Relaxed structures: Pb3Sn2Se2Te3

Films of Pb3Sn2Se2Te3 with (11-20) faces were cut to different thicknesses. Each has the bulk's composition, and bare surfaces. The in-plane lattice was held at the bulk's, and all atoms relaxed.

Pb3Sn2Se2Te3 (R3m), relaxed in HSE06:
{"group": "R3m", "cell": {"a": 4.464, "c": 54.686}, "sites": [["Pb", "3a", 0, 0, 0.0982], ["Pb", "3a", 0, 0, 0.297], ["Pb", "3a", 0, 0, 0.7018], ["Se", "3a", 0, 0, 0.3998], ["Se", "3a", 0, 0, 0.5984], ["Sn", "3a", 0, 0, 0.5012], ["Sn", "3a", 0, 0, 0.9024], ["Te", "3a", 0, 0, 0.2015], ["Te", "3a", 0, 0, 0.8006], ["Te", "3a", 0, 0, 0.9991]]}

The (11-20) surface of Pb3Sn2Se2Te3 (R3m), 4.4 Å film, relaxed in HSE06:
20
Lattice="18.4071 0.0007 0 -1.0832 7.6568 0 0 0 15.2074" pbc="T T F"
Te 7.055 2.442 6.542
Pb 1.731 1.444 6.627
Sn 12.559 2.841 6.606
Te 17.769 3.835 6.604
Pb 4.885 4.734 6.611
Te 10.309 5.371 6.587
Pb 15.611 6.096 6.566
Sn 8.203 7.632 6.699
Se 14.475 0.719 6.948
Se 2.684 7.002 6.907
Se 3.225 3.174 8.3
Se 13.933 4.547 8.26
Sn 8.745 3.804 8.508
Te 18.311 0.006 8.604
Pb 5.427 0.906 8.596
Te 10.851 1.543 8.62
Pb 16.153 2.267 8.641
Pb 1.189 5.272 8.58
Sn 12.017 6.67 8.601
Te 6.513 6.27 8.666

The (11-20) surface of Pb3Sn2Se2Te3 (R3m), 4.4 Å film, relaxed in PBEsol:
20
Lattice="18.1969 0 0 -1.0711 7.5715 0 0 0 15.2074" pbc="T T F"
Te 7.024 2.356 6.449
Te 17.607 3.756 6.452
Te 10.24 5.29 6.499
Pb 1.661 1.461 6.749
Sn 12.371 2.933 6.685
Pb 4.786 4.655 6.735
Pb 15.394 6.066 6.712
Se 2.687 6.855 6.734
Sn 9.153 0.021 6.781
Se 14.339 0.679 6.784
Sn 8.618 3.806 8.427
Se 13.803 4.465 8.423
Pb 5.322 0.87 8.473
Pb 15.929 2.281 8.495
Se 3.222 3.07 8.474
Pb 1.125 5.247 8.458
Sn 11.835 6.719 8.522
Te 10.776 1.504 8.708
Te 6.488 6.141 8.759
Te 17.072 7.541 8.756

The (11-20) surface of Pb3Sn2Se2Te3 (R3m), 4.4 Å film, relaxed in r2SCAN:
20
Lattice="18.4366 -0.0005 0 -1.0854 7.6725 0 0 0 15.2074" pbc="T T F"
Pb 15.647 6.113 6.531
Pb 1.74 1.433 6.596
Te 7.05 2.451 6.551
Sn 12.593 2.826 6.578
Te 17.794 3.848 6.622
Pb 4.894 4.753 6.581
Te 10.321 5.386 6.609
Sn 8.213 7.635 6.682
Se 2.681 7.021 6.946
Se 14.499 0.73 6.987
Se 13.956 4.566 8.22
Se 3.224 3.185 8.261
Sn 8.756 3.799 8.526
Te 18.336 0.011 8.586
Pb 5.437 0.917 8.627
Te 10.864 1.55 8.598
Pb 1.197 5.269 8.612
Sn 12.05 6.663 8.629
Pb 16.19 2.277 8.677
Te 6.507 6.288 8.656

The (11-20) surface of Pb3Sn2Se2Te3 (R3m), 6.6 Å film, relaxed in HSE06:
30
Lattice="18.4071 0.0007 0 -1.0832 7.6568 0 0 0 17.4149" pbc="T T F"
Te 17.71 3.948 6.384
Te 6.943 2.492 6.471
Te 10.215 5.467 6.542
Pb 1.908 1.353 6.617
Pb 4.9 4.451 6.643
Pb 15.672 5.9 6.608
Sn 8.376 7.484 6.556
Se 14.417 0.897 6.703
Sn 12.794 2.834 6.659
Se 2.564 7.036 6.661
Te 18.313 0.034 8.707
Pb 5.353 0.817 8.707
Te 10.829 1.588 8.707
Pb 16.188 2.382 8.707
Se 3.183 3.098 8.707
Sn 8.574 3.871 8.707
Se 13.963 4.6 8.707
Pb 1.097 5.387 8.707
Te 6.526 6.23 8.707
Sn 11.898 6.961 8.707
Se 14.417 0.897 10.712
Pb 1.908 1.353 10.797
Sn 12.794 2.834 10.756
Pb 4.9 4.451 10.772
Pb 15.672 5.9 10.807
Se 2.564 7.036 10.754
Te 6.943 2.492 10.944
Te 10.215 5.467 10.873
Sn 8.376 7.484 10.859
Te 17.71 3.948 11.031

The (11-20) surface of Pb3Sn2Se2Te3 (R3m), 6.6 Å film, relaxed in PBEsol:
30
Lattice="18.1969 0 0 -1.0711 7.5715 0 0 0 17.4149" pbc="T T F"
Te 17.528 3.882 6.414
Te 6.884 2.447 6.5
Pb 1.871 1.357 6.633
Te 10.109 5.39 6.567
Pb 15.477 5.854 6.621
Sn 8.252 7.433 6.575
Se 14.263 0.868 6.717
Sn 12.636 2.84 6.676
Pb 4.811 4.415 6.665
Se 2.556 6.934 6.673
Te 18.107 0.026 8.707
Pb 5.297 0.795 8.707
Te 10.71 1.572 8.707
Pb 15.998 2.342 8.707
Se 3.141 3.057 8.707
Sn 8.5 3.82 8.707
Se 13.8 4.568 8.707
Pb 1.088 5.31 8.707
Te 6.453 6.155 8.707
Sn 11.778 6.874 8.707
Se 14.263 0.868 10.698
Sn 12.636 2.84 10.738
Pb 4.811 4.415 10.75
Se 2.556 6.934 10.742
Pb 1.871 1.357 10.782
Te 10.109 5.39 10.847
Pb 15.477 5.854 10.793
Sn 8.252 7.433 10.84
Te 6.884 2.447 10.915
Te 17.528 3.882 11.001

The (11-20) surface of Pb3Sn2Se2Te3 (R3m), 6.6 Å film, relaxed in r2SCAN:
30
Lattice="18.4366 -0.0005 0 -1.0854 7.6725 0 0 0 17.4149" pbc="T T F"
Te 17.739 3.956 6.376
Te 6.948 2.506 6.465
Te 10.233 5.48 6.541
Sn 8.39 7.502 6.549
Pb 1.911 1.36 6.61
Sn 12.823 2.837 6.647
Pb 4.891 4.466 6.637
Pb 15.686 5.91 6.602
Se 14.445 0.892 6.708
Se 2.571 7.052 6.663
Te 18.342 0.031 8.707
Pb 5.369 0.814 8.707
Te 10.854 1.592 8.707
Pb 16.225 2.381 8.707
Se 3.18 3.103 8.707
Sn 8.592 3.869 8.707
Se 13.979 4.605 8.707
Pb 1.104 5.391 8.707
Te 6.535 6.242 8.707
Sn 11.926 6.966 8.707
Se 14.445 0.892 10.707
Pb 1.911 1.36 10.805
Sn 12.823 2.837 10.767
Pb 4.891 4.466 10.777
Pb 15.686 5.91 10.813
Se 2.571 7.052 10.752
Te 6.948 2.506 10.95
Te 10.233 5.48 10.874
Sn 8.39 7.502 10.866
Te 17.739 3.956 11.039

The (11-20) surface of Pb3Sn2Se2Te3 (R3m), 8.8 Å film, relaxed in HSE06:
40
Lattice="18.4071 0.0007 0 -1.0832 7.6568 0 0 0 19.6223" pbc="T T F"
Te 7.004 2.391 6.336
Te 17.773 3.852 6.357
Te 10.33 5.419 6.389
Pb 15.608 6.036 6.517
Se 14.475 0.785 6.643
Pb 1.824 1.459 6.587
Sn 12.651 2.888 6.6
Pb 4.841 4.587 6.601
Se 2.653 6.971 6.594
Sn 8.251 7.581 6.572
Sn 8.707 3.807 8.3
Pb 5.388 0.816 8.412
Pb 16.15 2.33 8.444
Se 13.961 4.6 8.361
Pb 1.147 5.323 8.395
Sn 11.996 6.819 8.389
Te 18.324 0.03 8.515
Te 10.827 1.54 8.542
Se 3.21 3.125 8.459
Te 6.527 6.219 8.564
Te 7.068 2.39 11.059
Te 17.782 3.858 11.107
Te 10.285 5.368 11.08
Pb 1.689 1.495 11.227
Sn 12.537 2.99 11.234
Pb 4.846 4.644 11.21
Pb 15.608 6.158 11.178
Se 2.668 6.953 11.163
Se 14.502 0.771 11.262
Sn 8.166 7.635 11.323
Pb 5.383 0.758 13.021
Se 3.194 3.143 13.028
Se 13.933 4.613 12.98
Pb 1.282 5.287 13.035
Sn 12.11 6.716 13.022
Pb 16.15 2.208 13.105
Sn 8.793 3.753 13.05
Te 10.871 1.591 13.233
Te 18.314 0.024 13.265
Te 6.463 6.22 13.286

The (11-20) surface of Pb3Sn2Se2Te3 (R3m), 8.8 Å film, relaxed in PBEsol:
40
Lattice="18.1969 0 0 -1.0711 7.5715 0 0 0 19.6223" pbc="T T F"
Te 6.953 2.313 6.358
Te 17.6 3.786 6.353
Te 10.261 5.334 6.423
Se 14.332 0.748 6.612
Se 2.651 6.847 6.553
Pb 1.759 1.499 6.717
Pb 4.733 4.543 6.748
Pb 15.361 6.002 6.688
Sn 8.11 7.552 6.693
Sn 12.468 2.973 6.773
Sn 8.605 3.779 8.327
Pb 5.288 0.772 8.423
Pb 15.947 2.292 8.435
Pb 1.131 5.275 8.403
Sn 11.868 6.81 8.437
Se 13.83 4.528 8.616
Te 10.73 1.499 8.699
Se 3.196 3.048 8.652
Te 6.483 6.113 8.699
Te 17.077 7.571 8.652
Te 7.019 2.327 10.924
Te 10.194 5.284 10.923
Se 14.365 0.742 11.006
Te 17.612 3.785 10.97
Se 2.661 6.834 10.971
Pb 1.667 1.489 11.22
Sn 12.404 3.024 11.185
Pb 4.753 4.558 11.199
Pb 15.411 6.078 11.187
Sn 8.07 7.565 11.295
Sn 11.932 6.759 12.849
Pb 5.269 0.758 12.875
Pb 15.897 2.216 12.935
Sn 8.646 3.767 12.93
Pb 1.224 5.285 12.905
Se 13.796 4.534 13.01
Se 3.186 3.062 13.069
Te 10.796 1.549 13.199
Te 18.136 0.001 13.27
Te 6.417 6.098 13.264

The (11-20) surface of Pb3Sn2Se2Te3 (R3m), 8.8 Å film, relaxed in r2SCAN:
40
Lattice="18.4366 -0.0005 0 -1.0854 7.6725 0 0 0 19.6223" pbc="T T F"
Te 7.006 2.398 6.332
Te 17.797 3.856 6.368
Te 10.349 5.433 6.386
Pb 15.636 6.044 6.498
Pb 1.838 1.468 6.583
Sn 12.687 2.89 6.584
Pb 4.835 4.591 6.597
Se 2.653 6.988 6.606
Sn 8.263 7.591 6.552
Se 14.499 0.786 6.66
Sn 8.723 3.809 8.292
Pb 5.398 0.815 8.426
Se 13.983 4.616 8.353
Pb 1.151 5.335 8.414
Sn 12.016 6.826 8.396
Te 18.351 0.033 8.503
Te 10.845 1.544 8.523
Pb 16.172 2.333 8.468
Se 3.212 3.133 8.478
Te 6.533 6.23 8.553
Te 7.076 2.394 11.069
Te 17.809 3.869 11.119
Te 10.302 5.38 11.099
Se 2.669 6.97 11.144
Pb 1.694 1.499 11.209
Sn 12.559 2.989 11.226
Pb 4.855 4.652 11.197
Pb 15.63 6.169 11.154
Se 14.526 0.779 11.269
Sn 8.18 7.645 11.331
Pb 5.378 0.755 13.026
Se 3.196 3.151 13.016
Se 13.957 4.622 12.962
Pb 1.296 5.305 13.039
Sn 12.144 6.726 13.038
Pb 16.179 2.207 13.124
Sn 8.806 3.755 13.071
Te 10.892 1.596 13.236
Te 18.34 0.02 13.254
Te 6.463 6.234 13.29
